Relaxed structures: SnS2

In SnS2, one Sn atom in 9 was replaced by Zr, W or Re. All runs used one cell of 27 atoms, in which the atoms and the lattice relaxed.

SnS2 (P-3m1), relaxed in optB86b-vdW (VASP):
{"group": "P-3m1", "cell": {"a": 3.679, "c": 5.883}, "sites": [["S", "2d", "1/3", "2/3", 0.2524], ["Sn", "1a", 0, 0, 0]]}

SnS2 (P-3m1), relaxed in vdW-DF2 (SIESTA):
{"group": "P-3m1", "cell": {"a": 3.882, "c": 5.981}, "sites": [["S", "2d", "1/3", "2/3", 0.2536], ["Sn", "1a", 0, 0, 0]]}

Zr substituting for Sn in SnS2 (P-3m1), 1 in 9, relaxed in r2SCAN+rVV10 (our DFT code):
{"group": "R-3m", "cell": {"a": 10.994, "c": 17.931}, "sites": [["S", "18h", 0.1097, 0.5549, 0.5846], ["S", "18h", 0.1101, 0.555, 0.918], ["S", "18h", 0.111, 0.2221, 0.5857], ["Sn", "6c", 0, 0, 0.3315], ["Sn", "18f", 0, 0.333, 0], ["Zr", "3a", 0, 0, 0]]}

Zr substituting for Sn in SnS2 (P-3m1), 1 in 9, relaxed in rVV10 (our DFT code):
{"group": "R-3m", "cell": {"a": 11.219, "c": 17.583}, "sites": [["S", "18h", 0.1099, 0.555, 0.9147], ["S", "18h", 0.1107, 0.2213, 0.9153], ["S", "18h", 0.111, 0.222, 0.5826], ["Sn", "6c", 0, 0, 0.331], ["Sn", "18f", 0, 0.3326, 0], ["Zr", "3a", 0, 0, 0]]}

Zr substituting for Sn in SnS2 (P-3m1), 1 in 9, relaxed in optB86b-vdW (VASP):
{"group": "R-3m", "cell": {"a": 11.036, "c": 17.716}, "sites": [["S", "18h", 0.1098, 0.5549, 0.9157], ["S", "18h", 0.111, 0.222, 0.9159], ["S", "18h", 0.111, 0.222, 0.5836], ["Sn", "6c", 0, 0, 0.3311], ["Sn", "18f", 0, 0.3326, 0], ["Zr", "3a", 0, 0, 0]]}

Zr substituting for Sn in SnS2 (P-3m1), 1 in 9, relaxed in vdW-DF2 (SIESTA):
{"group": "R-3m", "cell": {"a": 11.615, "c": 18.042}, "sites": [["S", "18h", 0.1091, 0.2182, 0.9167], ["S", "18h", 0.11, 0.555, 0.9153], ["S", "18h", 0.1111, 0.2221, 0.5831], ["Sn", "6c", 0, 0, 0.3308], ["Sn", "18f", 0, 0.3321, 0], ["Zr", "3a", 0, 0, 0]]}

W substituting for Sn in SnS2 (P-3m1), 1 in 9, spin-polarized, relaxed in r2SCAN+rVV10 (our DFT code):
{"group": "R-3m", "cell": {"a": 10.979, "c": 17.719}, "sites": [["S", "18h", 0.1057, 0.2114, 0.9211], ["S", "18h", 0.1102, 0.5551, 0.9164], ["S", "18h", 0.1105, 0.2209, 0.5849], ["Sn", "6c", 0, 0, 0.331], ["Sn", "18f", 0, 0.3334, 0], ["W", "3a", 0, 0, 0]]}

W substituting for Sn in SnS2 (P-3m1), 1 in 9, spin-polarized, relaxed in rVV10 (our DFT code) (doubtful):
{"group": "R-3m", "cell": {"a": 11.233, "c": 17.278}, "sites": [["S", "18h", 0.1032, 0.2063, 0.9183], ["S", "18h", 0.1103, 0.2205, 0.5809], ["S", "18h", 0.1107, 0.5554, 0.9129], ["Sn", "6c", 0, 0, 0.3309], ["Sn", "18f", 0, 0.3337, 0], ["W", "3a", 0, 0, 0]]}

W substituting for Sn in SnS2 (P-3m1), 1 in 9, spin-polarized, relaxed in optB86b-vdW (VASP) (doubtful):
{"group": "R-3m", "cell": {"a": 11.044, "c": 17.375}, "sites": [["S", "18h", 0.1036, 0.2072, 0.9191], ["S", "18h", 0.1103, 0.2206, 0.5817], ["S", "18h", 0.1106, 0.5553, 0.9136], ["Sn", "6c", 0, 0, 0.3311], ["Sn", "18f", 0, 0.3337, 0], ["W", "3a", 0, 0, 0]]}

W substituting for Sn in SnS2 (P-3m1), 1 in 9, spin-polarized, relaxed in vdW-DF2 (SIESTA) (doubtful):
{"group": "R-3m", "cell": {"a": 11.64, "c": 17.76}, "sites": [["S", "18h", 0.1006, 0.2012, 0.9194], ["S", "18h", 0.1102, 0.2204, 0.5811], ["S", "18h", 0.1111, 0.2221, 0.2471], ["Sn", "6c", 0, 0, 0.3309], ["Sn", "18f", 0, 0.3334, 0], ["W", "3a", 0, 0, 0]]}

Re substituting for Sn in SnS2 (P-3m1), 1 in 9, spin-polarized, relaxed in r2SCAN+rVV10 (our DFT code):
{"group": "R-3m", "cell": {"a": 10.954, "c": 17.771}, "sites": [["Re", "3a", 0, 0, 0], ["S", "18h", 0.105, 0.21, 0.9216], ["S", "18h", 0.1107, 0.2215, 0.5844], ["S", "18h", 0.1108, 0.5554, 0.917], ["Sn", "6c", 0, 0, 0.3323], ["Sn", "18f", 0, 0.3331, 0]]}

Re substituting for Sn in SnS2 (P-3m1), 1 in 9, spin-polarized, relaxed in rVV10 (our DFT code):
{"group": "R-3m", "cell": {"a": 11.221, "c": 17.224}, "sites": [["Re", "3a", 0, 0, 0], ["S", "18h", 0.1028, 0.2057, 0.9192], ["S", "18h", 0.1104, 0.2209, 0.58], ["S", "18h", 0.111, 0.2219, 0.2465], ["Sn", "6c", 0, 0, 0.3323], ["Sn", "18f", 0, 0.3333, 0]]}

Re substituting for Sn in SnS2 (P-3m1), 1 in 9, spin-polarized, relaxed in optB86b-vdW (VASP):
{"group": "R-3m", "cell": {"a": 11.036, "c": 17.335}, "sites": [["Re", "3a", 0, 0, 0], ["S", "18h", 0.1033, 0.2065, 0.9199], ["S", "18h", 0.1104, 0.2208, 0.581], ["S", "18h", 0.1111, 0.2222, 0.2472], ["Sn", "6c", 0, 0, 0.3322], ["Sn", "18f", 0, 0.3334, 0]]}

Re substituting for Sn in SnS2 (P-3m1), 1 in 9, spin-polarized, relaxed in vdW-DF2 (SIESTA) (doubtful):
{"group": "R-3m", "cell": {"a": 11.664, "c": 17.507}, "sites": [["Re", "3a", 0, 0, 0], ["S", "18h", 0.0996, 0.1992, 0.9201], ["S", "18h", 0.1097, 0.2195, 0.5796], ["S", "18h", 0.111, 0.2219, 0.2463], ["Sn", "6c", 0, 0, 0.3314], ["Sn", "18f", 0, 0.3331, 0]]}
